CuZnCr4O8 (I-4m2)

The starting structure is that of ZnCr2O4 (Fd-3m), with half of the Zn replaced by Cu in one ordered arrangement.

How was it computed?
We optimised the atoms and lattice with plane-wave PBEsol in Quantum ESPRESSO, keeping the symmetry.

Computing times, on virtual CPUs of a shared server
Method | k-points | One run
PBEsol (Quantum ESPRESSO) | 7×7×7 | 3.7 min on 16 CPUs
One run is the wall time to compute the 14-atom cell from scratch, at fixed geometry with those k-points, plus any analysis of its bands, orbitals and charges, which differs between methods.

PBEsol often misses the gap of magnetic compounds like this one. Bulk CuZnCr4O8 was computed with one antiparallel order, which can lower its symmetry. At its relaxed geometry under PBEsol, the parallel order ends about 55 meV per magnetic atom higher, and no other order was tried.

Where are the atoms?
The crystal is tetragonal (I-4m2). Its primitive cell in POSCAR format:
CuZnCr4O8
1.0
0 0 -5.9031
2.9515 -4.013 -2.9516
-2.9515 -4.013 -2.9516
O Cr Cu Zn
8 4 1 1
Direct
0.6296 0.0888 0.652
0.1184 0.1031 0.6602
0.1031 0.1184 0.1184
0.6602 0.1184 0.1184
0.652 0.6296 0.6296
0.0888 0.6296 0.6296
0.1184 0.6602 0.1031
0.6296 0.652 0.0888
0.8749 0.873 0.873
0.3792 0.873 0.873
0.873 0.8749 0.3792
0.873 0.3792 0.8749
0.5 0.5 0.5
0.25 0.25 0.25

What is known of its stability?
The machine-learned potential MACE-MPA-0 relaxes the crystal into a higher symmetry, or very nearly so.

What does the calculation predict?
Formation energy (eV/atom): PBEsol gives −1.780
Volume per atom (Å³): PBEsol gives 9.99

It has no band gap in PBEsol, and the states at the Fermi level are mainly Cr d and Cu d.